Relaxed structures: Ti2AuCu

In Ti2AuCu, every Au atom was replaced by Ag or Pt. Each began in the structure of Ti2AuCu, and the atoms and the lattice relaxed within its symmetry.

Ti2AuCu (P4mm), relaxed in LDA (VASP):
{"group": "P4mm", "cell": {"a": 3.165, "c": 5.877}, "sites": [["Au", "1a", 0, 0, 0.8835], ["Cu", "1b", 0.5, 0.5, 0.1321], ["Ti", "1a", 0, 0, 0.3547], ["Ti", "1b", 0.5, 0.5, 0.6297]]}

Ti2AuCu (P4mm), relaxed in SCAN (GPAW):
{"group": "P4mm", "cell": {"a": 3.219, "c": 5.925}, "sites": [["Au", "1a", 0, 0, 0.8817], ["Cu", "1b", 0.5, 0.5, 0.1317], ["Ti", "1a", 0, 0, 0.3527], ["Ti", "1b", 0.5, 0.5, 0.6339]]}

Ti2AgCu (P4mm), relaxed in PBEsol (Quantum ESPRESSO):
{"group": "P4mm", "cell": {"a": 3.15, "c": 6.084}, "sites": [["Ag", "1a", 0, 0, 0.8889], ["Cu", "1b", 0.5, 0.5, 0.1319], ["Ti", "1a", 0, 0, 0.3548], ["Ti", "1b", 0.5, 0.5, 0.6244]]}

Ti2AgCu (P4mm), relaxed in SCAN (GPAW):
{"group": "P4mm", "cell": {"a": 3.175, "c": 6.089}, "sites": [["Ag", "1a", 0, 0, 0.888], ["Cu", "1b", 0.5, 0.5, 0.1321], ["Ti", "1a", 0, 0, 0.3532], ["Ti", "1b", 0.5, 0.5, 0.6267]]}

Ti2PtCu (P4mm), relaxed in LDA (VASP):
{"group": "P4mm", "cell": {"a": 3.134, "c": 5.805}, "sites": [["Cu", "1b", 0.5, 0.5, 0.1291], ["Pt", "1a", 0, 0, 0.8785], ["Ti", "1a", 0, 0, 0.3523], ["Ti", "1b", 0.5, 0.5, 0.6401]]}

Ti2PtCu (P4mm), relaxed in SCAN (GPAW):
{"group": "P4mm", "cell": {"a": 3.199, "c": 5.789}, "sites": [["Cu", "1b", 0.5, 0.5, 0.1286], ["Pt", "1a", 0, 0, 0.875], ["Ti", "1a", 0, 0, 0.3492], ["Ti", "1b", 0.5, 0.5, 0.6471]]}

Ti2PtCu (P4mm), relaxed in PBE (CP2K):
{"group": "P4mm", "cell": {"a": 3.215, "c": 5.921}, "sites": [["Cu", "1b", 0.5, 0.5, 0.1295], ["Pt", "1a", 0, 0, 0.8757], ["Ti", "1a", 0, 0, 0.3522], ["Ti", "1b", 0.5, 0.5, 0.6426]]}
